Computed properties of SnCd2ZnSe4 (P1)

SnCd2ZnSe4 was derived from PbCd2ZnSe4 (Cm; itself made from CdSe by substitution) by rearranging the Zn and Cd atoms into a pattern of space group P1, then replacing Pb by Sn.

The geometry is from HSE06 (VASP, 450 eV cutoff). Values from r2SCAN (VASP) follow a separate relaxation.

Computing times, on virtual CPUs of a shared Intel Xeon server
Method | k-points | One run
HSE06 (VASP) | 2×2×2 | 8 min on 16 CPUs
r2SCAN (VASP) | 4×4×4 | 7.6 min on 16 CPUs
SCAN (VASP) | 4×4×4 | 10 min on 12 CPUs
TM (VASP) | 4×4×4 | 9 min on 12 CPUs
LC-ωPBE (VASP) | 2×2×2 | 6.3 min on 16 CPUs
One run is the wall time to compute the 16-atom cell from scratch, at fixed geometry with those k-points, plus any analysis of its bands, orbitals and charges, which differs between methods. Semilocal runs correct the energies, forces and stresses of HSE06 (VASP) for a coarse k-mesh, and a single run's time leaves them out.

The HSE06 k-mesh is coarse, which can put its gap about 0.05 eV off.

The crystal is triclinic (P1). Its primitive cell in POSCAR format:
SnCd2ZnSe4
1.0
-7.4614 -3.8574 2.6071
7.4134 -3.447 -2.5865
-0.6393 -0.036 8.3943
Zn Cd Se Sn
2 4 8 2
Direct
0.8275 0.8416 0.7518
0.436 0.9126 0.1597
0.8381 0.8499 0.2465
0.4228 0.8987 0.6707
0.9101 0.4324 0.8886
0.9119 0.4421 0.3851
0.5991 0.7317 0.0297
0.601 0.705 0.542
0.0531 0.6952 0.1787
0.0152 0.6831 0.6913
0.0641 0.2155 0.7294
0.0924 0.2521 0.2263
0.5255 0.136 0.9758
0.5316 0.1191 0.4456
0.3424 0.3028 0.9121
0.3325 0.2788 0.415

Property | Method and value
Band gap (eV) | HSE06 gives 1.36, r2SCAN gives 1.01
Formation energy (eV/atom) | HSE06 gives −0.604, r2SCAN gives −0.604
Volume per atom (Å³) | HSE06 gives 27.74, r2SCAN gives 27.50

In HSE06 the gap is indirect. LC-ωPBE typically makes a semiconductor's gap 4.5 eV too wide. The hybrid LC-ωPBE in the program VASP disagrees on the band gap, giving 5.57 eV. The machine-learned potential PET-OMAD-S+D3(BJ) disagrees on the volume per atom, giving 25.15 Å³.

At 0 K, the machine-learned potential PET-OMAD-S+D3(BJ) finds no imaginary vibration at the zone centre.